NiHfNb2O8 (P2)

The starting structure is that of ZnZrNb2O8 (P2), with Zn replaced by Ni, and Zr replaced by Hf.

VASP relaxed the atoms and the lattice in PBE+U, with PBE PAW potentials (O, Ni_pv, Nb_pv, Hf_pv), a 520 eV cutoff, Gaussian smearing of 0.05 eV, U = 6.2 eV on Ni d and 5×4×5 k-points along the computed cell's own vectors. r2SCAN was run once at that geometry, with no U, from the same starting spins. The spins are collinear and spin–orbit coupling is left out, so no moment has an orbital part. An atom's moment is the part within a sphere round it, so the atoms' moments needn't add up to the cell's. In a test, such moments on V to Ni lay typically 0.2 to 0.4 μB from measured ordered moments. In a test, a search of spin orders like the one below ended with antiparallel spins for three in four known antiferromagnets, and with parallel ones for seven in eight ferromagnets.

Computing times, on virtual CPUs of a shared Intel Xeon server
Method | k-points | Work | Runs | Total CPU time
PBE+U (VASP) | 5×4×5 | 1 cell of 12 atoms, relaxed | 6 | 4.4 h
r2SCAN (VASP) | 5×4×5 | 1 cell of 12 atoms, fixed geometry | 1 | 32 min
A total includes any relaxation, mostly from another method's geometry, and further runs for band edges, spin states, other properties or references, whose cells and meshes can differ.

The PBE+U formation energy is against the pure elements, each relaxed by the same method but with no U on Ni. It includes the fitted corrections of Wang et al. (2021) that the Materials Project uses: −0.687 eV for each O and −2.541 eV for each Ni. In a test on known compounds, such values lay typically 0.05 eV per atom from measured enthalpies, and over 0.18 in one case of ten. It doesn't show whether the crystal is stable against other compounds.

Property | Method and value
Net spin moment of the 12-atom cell | PBE+U gives 2.00 μB, r2SCAN gives 2.00 μB
Formation energy | PBE+U gives −2.991 eV/atom
Volume | PBE+U gives 11.89 Å³ per atom

In PBE+U the state given has parallel spins, and a gap at the computed k-points. Its spins started with sizes of 3 μB on Ni and 0.6 μB on Nb. The crystal was first relaxed from a start with parallel spins, and two other patterns of signs were then tried at that geometry. The first state is the one given. The nearest other had antiparallel spins that cancel, and lay within 1 meV per atom of Ni of it, above or below. So small a difference leaves the true order open. The relaxation kept the symmetry of the atoms and their starting spins. Any distortions of under 0.02 Å were then averaged out.

The crystal is monoclinic (P2). Its 12-atom cell in JSON:
{"lattice_angstrom": [[4.8096, 0.0, 0.0088], [0.0, 5.7855, 0.0], [-0.0547, 0.0, 5.1257]], "species": ["O", "O", "O", "O", "O", "O", "O", "O", "Ni", "Nb", "Nb", "Hf"], "fractional": [[0.2251, 0.8834, 0.6759], [0.7749, 0.8834, 0.3241], [0.7841, 0.1068, 0.8184], [0.2159, 0.1068, 0.1816], [0.2635, 0.6191, 0.1619], [0.7365, 0.6191, 0.8381], [0.731, 0.3829, 0.3424], [0.269, 0.3829, 0.6576], [0.5, 0.3337, 0.0], [0.0, 0.8309, 0.0], [0.0, 0.1847, 0.5], [0.5, 0.6664, 0.5]]}

Spin moments in μB, in the same order of atoms:
PBE+U: 0.00 0.00 0.02 0.02 0.02 0.02 0.02 0.02 1.80 0.02 0.03 0.00
r2SCAN: 0.00 0.00 0.03 0.03 0.03 0.03 0.03 0.03 1.70 0.03 0.04 0.00